Relaxed structures: ScInAl6N8

The amount of P in ScInAl6N8 was varied, by putting it in place of one N atom (site 3 of 4) in cells of 32 and 16 atoms. In each cell the atoms and the lattice relaxed.

ScInAl6N8 (C2/m), relaxed in PBEsol (VASP):
{"group": "C2/m", "cell": {"a": 19.536, "b": 2.959, "c": 5.099, "beta": 94.99}, "sites": [["Al", "4i", 0.1303, 0.5, 0.875], ["Al", "4i", 0.1306, 0, 0.3757], ["Al", "4i", 0.2499, 0.5, 0.2491], ["In", "2a", 0, 0, 0], ["N", "4i", 0.0716, 0, 0.6848], ["N", "4i", 0.0743, 0.5, 0.1933], ["N", "4i", 0.1904, 0.5, 0.5634], ["N", "4i", 0.1904, 0, 0.0621], ["Sc", "2d", 0, 0.5, 0.5]]}

P substituting for N (site 3 of 4) in ScInAl6N8 (C2/m), 6.25% P, relaxed in r2SCAN (VASP):
32
Lattice="-0.4439 -3.0016 5.1467 0.4428 -3.0043 -5.1483 9.9514 1.5033 0.0398" pbc="T T T"
Al 5.335 -1.506 -3.844
P 8.831 -1.503 -3.525
Al 2.893 -2.996 -3.207
N 6.353 -3.021 -2.875
N 3.985 -1.502 -2.226
Al 7.413 -1.498 -1.784
N 1.6 -3.003 -1.584
Al 5.056 -3.043 -1.289
N 8.509 -2.987 -0.972
N 8.513 -0.011 -0.976
Al 2.677 -4.482 -0.603
Al 2.692 -1.523 -0.61
N 6.119 -4.508 -0.338
N 6.144 -1.499 -0.291
In 9.89 -1.5 0.022
N 3.78 -3 0.329
N 3.764 -0.003 0.342
Al 7.216 -2.886 0.609
Al 7.216 -0.11 0.602
N 1.445 -4.477 1.006
N 1.442 -1.532 1.003
Al 4.83 -1.495 1.336
N 8.368 -1.5 1.654
Al 2.473 -3.01 1.91
N 5.907 -2.984 2.27
Sc -0.093 -4.454 2.605
Sc -0.077 -1.548 2.6
N 3.509 -1.499 2.911
Al 7.109 -1.497 3.254
N 1.197 -3.004 3.572
Al 4.599 -2.963 3.86
In -0.326 -3.002 5.102

P substituting for N (site 3 of 4) in ScInAl6N8 (C2/m), 6.25% P, relaxed in PBEsol (VASP):
32
Lattice="-0.4465 -3.0017 5.1442 0.445 -3.0049 -5.1462 9.9596 1.5041 0.0359" pbc="T T T"
Al 5.34 -1.507 -3.846
P 8.851 -1.505 -3.517
Al 2.892 -2.995 -3.209
N 6.363 -3.02 -2.874
N 3.988 -1.502 -2.227
Al 7.41 -1.498 -1.787
N 1.597 -3.003 -1.587
Al 5.058 -3.042 -1.287
N 8.514 -2.984 -0.975
N 8.52 -0.012 -0.98
Al 2.673 -4.482 -0.605
Al 2.687 -1.524 -0.612
N 6.127 -4.509 -0.337
N 6.141 -1.499 -0.29
In 9.893 -1.499 0.011
N 3.783 -3.001 0.327
N 3.765 -0.002 0.341
Al 7.224 -2.889 0.609
Al 7.225 -0.109 0.602
N 1.443 -4.476 1.005
N 1.441 -1.532 1.002
Al 4.832 -1.495 1.332
N 8.386 -1.5 1.657
Al 2.473 -3.011 1.908
N 5.915 -2.985 2.269
Sc -0.087 -4.45 2.597
Sc -0.062 -1.548 2.592
N 3.508 -1.499 2.907
Al 7.12 -1.496 3.251
N 1.194 -3.004 3.568
Al 4.6 -2.963 3.861
In -0.334 -3 5.093

P substituting for N (site 3 of 4) in ScInAl6N8 (C2/m), 12.5% P, relaxed in r2SCAN (VASP):
16
Lattice="0 2.9112 0 -0.6157 0 5.1371 12.7461 -1.4556 0.0328" pbc="T T T"
N 5.034 0 0.345
Al 8.327 0 0.428
N 2.669 1.456 1.139
Al 6.025 1.456 1.256
Al 3.604 0 1.96
N 7.528 0 2.109
P 11.682 1.456 2.134
Sc 1.228 1.456 2.492
N 4.908 1.456 2.818
Al 8.18 1.456 3.311
N 2.356 0 3.563
Al 5.513 0 3.92
N 9.1 0 4.332
Al 2.971 1.456 4.697
In 10.838 1.456 4.653
N 6.774 1.456 4.768

P substituting for N (site 3 of 4) in ScInAl6N8 (C2/m), 12.5% P, relaxed in PBEsol (VASP) (doubtful: this method may have relaxed the cell to another structure than the given one):
16
Lattice="0 2.896 0 -0.678 0 5.1601 11.5535 -1.448 -0.2646" pbc="T T T"
N 4.482 0 0.199
Al 7.897 0 0.401
N 2.122 1.448 0.987
Al 5.521 1.448 1.173
P 9.932 1.448 1.728
Al 3.091 0 1.847
N 6.792 0 2.001
Sc 0.726 1.448 2.393
N 4.299 1.448 2.722
Al 7.573 1.448 3.165
N 1.782 0 3.439
Al 5.014 0 3.824
N 8.502 0 4.144
In 10.222 1.448 4.433
Al 2.493 1.448 4.591
N 6.215 1.448 4.696
